Relaxed structures: Tl2PbI4

In Tl2PbI4, a fraction x of the I atoms was replaced by Cl. Every composition used one cell of 7 atoms with 4 of these sites, and the atoms and the lattice relaxed.

Tl2PbI4 (C2/m), relaxed in PBEsol (our DFT code):
{"group": "C2/m", "cell": {"a": 15.554, "b": 4.644, "c": 9.319, "beta": 117.66}, "sites": [["I", "4i", 0.1023, 0, 0.3854], ["I", "4i", 0.149, 0.5, 0.0228], ["Pb", "2a", 0, 0, 0], ["Tl", "4i", 0.2002, 0.5, 0.6766]]}

Tl2PbI4 (C2/m), relaxed in r2SCAN (VASP):
{"group": "C2/m", "cell": {"a": 15.181, "b": 4.792, "c": 9.655, "beta": 118.32}, "sites": [["I", "4i", 0.0976, 0, 0.3782], ["I", "4i", 0.1545, 0.5, 0.0376], ["Pb", "2a", 0, 0, 0], ["Tl", "4i", 0.1852, 0.5, 0.6674]]}

Tl2PbI4 (C2/m), relaxed in HSE06 (our DFT code) (doubtful: it relaxed to a cell whose proportions differ from the given one's by over 8%):
{"group": "C2/m", "cell": {"a": 17.008, "b": 4.745, "c": 9.385, "beta": 118.59}, "sites": [["I", "4i", 0.1116, 0, 0.3908], ["I", "4i", 0.1335, 0.5, 0.0043], ["Pb", "2a", 0, 0, 0], ["Tl", "4i", 0.2095, 0.5, 0.6857]]}

Tl2PbI3Cl (Cm), relaxed in AM05 (VASP):
{"group": "Cm", "cell": {"a": 17.342, "b": 4.65, "c": 8.926, "beta": 119.78}, "sites": [["Cl", "2a", 0.3657, 0.5, 0.1291], ["I", "2a", 0.117, 0, 0.8426], ["I", "2a", 0.1283, 0.5, 0.2736], ["I", "2a", 0.3802, 0, 0.75], ["Pb", "2a", 0.497, 0.5, 0.0208], ["Tl", "2a", 0.2217, 0.5, 0.7393], ["Tl", "2a", 0.29, 0, 0.2447]]}

Tl2PbI3Cl (Cm), relaxed in r2SCAN (VASP):
{"group": "Cm", "cell": {"a": 16.666, "b": 4.679, "c": 9.162, "beta": 120.31}, "sites": [["Cl", "2a", 0.3728, 0.5, 0.61], ["I", "2a", 0.1071, 0, 0.3796], ["I", "2a", 0.1418, 0.5, 0.0043], ["I", "2a", 0.3666, 0, 0.9939], ["Pb", "2a", 0.4976, 0.5, 0.9757], ["Tl", "2a", 0.2095, 0.5, 0.6858], ["Tl", "2a", 0.3046, 0, 0.3506]]}

Tl2PbI3Cl (Cm), relaxed in HSE06 (our DFT code):
{"group": "Cm", "cell": {"a": 17.545, "b": 4.71, "c": 9.068, "beta": 120.79}, "sites": [["Cl", "2a", 0.3677, 0.5, 0.1293], ["I", "2a", 0.1161, 0, 0.8448], ["I", "2a", 0.1282, 0.5, 0.2726], ["I", "2a", 0.3777, 0, 0.7483], ["Pb", "2a", 0.4968, 0.5, 0.0193], ["Tl", "2a", 0.217, 0.5, 0.7352], ["Tl", "2a", 0.2965, 0, 0.2505]]}

Tl2PbI2Cl2 (Cm), relaxed in AM05 (VASP):
{"group": "Cm", "cell": {"a": 16.645, "b": 4.517, "c": 8.711, "beta": 118.29}, "sites": [["Cl", "2a", 0.1163, 0.5, 0.97], ["Cl", "2a", 0.3729, 0.5, 0.6059], ["I", "2a", 0.112, 0, 0.3877], ["I", "2a", 0.376, 0, 0.0054], ["Pb", "2a", 0.0077, 0, 0.9721], ["Tl", "2a", 0.2137, 0.5, 0.7126], ["Tl", "2a", 0.3014, 0, 0.3465]]}

Tl2PbI2Cl2 (Cm), relaxed in HSE06 (our DFT code):
{"group": "Cm", "cell": {"a": 16.235, "b": 4.578, "c": 8.951, "beta": 117.57}, "sites": [["Cl", "2a", 0.1182, 0.5, 0.9736], ["Cl", "2a", 0.3792, 0.5, 0.6143], ["I", "2a", 0.1095, 0, 0.3801], ["I", "2a", 0.3675, 0, 0.9951], ["Pb", "2a", 0.0072, 0, 0.9742], ["Tl", "2a", 0.2051, 0.5, 0.7028], ["Tl", "2a", 0.3132, 0, 0.36]]}

Tl2PbICl3 (Cm), relaxed in AM05 (VASP):
{"group": "Cm", "cell": {"a": 16.407, "b": 4.439, "c": 8.541, "beta": 117.87}, "sites": [["Cl", "2a", 0.1175, 0.5, 0.2449], ["Cl", "2a", 0.1306, 0, 0.8725], ["Cl", "2a", 0.3639, 0.5, 0.1262], ["I", "2a", 0.3836, 0, 0.7382], ["Pb", "2a", 0.0094, 0, 0.0254], ["Tl", "2a", 0.2108, 0.5, 0.7376], ["Tl", "2a", 0.2842, 0, 0.2552]]}

Tl2PbICl3 (Cm), relaxed in r2SCAN (VASP) (doubtful: it relaxed to a cell whose proportions differ from the given one's by over 8%):
{"group": "Cm", "cell": {"a": 15.821, "b": 4.461, "c": 8.852, "beta": 121.67}, "sites": [["Cl", "2a", 0.1267, 0, 0.384], ["Cl", "2a", 0.3612, 0, 0.9835], ["Cl", "2a", 0.3792, 0.5, 0.6235], ["I", "2a", 0.1363, 0.5, 0.0036], ["Pb", "2a", 0.4877, 0.5, 0.0045], ["Tl", "2a", 0.1975, 0.5, 0.6614], ["Tl", "2a", 0.3114, 0, 0.3395]]}

Tl2PbICl3 (Cm), relaxed in HSE06 (our DFT code):
{"group": "Cm", "cell": {"a": 16.537, "b": 4.495, "c": 8.587, "beta": 117.67}, "sites": [["Cl", "2a", 0.1162, 0.5, 0.2475], ["Cl", "2a", 0.1318, 0, 0.8746], ["Cl", "2a", 0.3632, 0.5, 0.1238], ["I", "2a", 0.3854, 0, 0.7394], ["Pb", "2a", 0.0095, 0, 0.0261], ["Tl", "2a", 0.2069, 0.5, 0.7304], ["Tl", "2a", 0.287, 0, 0.2583]]}

Tl2PbCl4 (C2/m), relaxed in PBEsol (our DFT code):
{"group": "C2/m", "cell": {"a": 15.348, "b": 4.236, "c": 8.302, "beta": 119.1}, "sites": [["Cl", "4i", 0.1204, 0, 0.3907], ["Cl", "4i", 0.1315, 0.5, 0.0088], ["Pb", "2a", 0, 0, 0], ["Tl", "4i", 0.2031, 0.5, 0.6887]]}

Tl2PbCl4 (C2/m), relaxed in AM05 (VASP):
{"group": "C2/m", "cell": {"a": 16.036, "b": 4.293, "c": 8.293, "beta": 119.81}, "sites": [["Cl", "4i", 0.1218, 0.5, 0.9969], ["Cl", "4i", 0.1245, 0, 0.3944], ["Pb", "2a", 0, 0, 0], ["Tl", "4i", 0.208, 0.5, 0.6928]]}

Tl2PbCl4 (C2/m), relaxed in HSE06 (our DFT code):
{"group": "C2/m", "cell": {"a": 15.93, "b": 4.351, "c": 8.429, "beta": 119.53}, "sites": [["Cl", "4i", 0.1224, 0, 0.3907], ["Cl", "4i", 0.1244, 0.5, 0.0017], ["Pb", "2a", 0, 0, 0], ["Tl", "4i", 0.2021, 0.5, 0.6866]]}
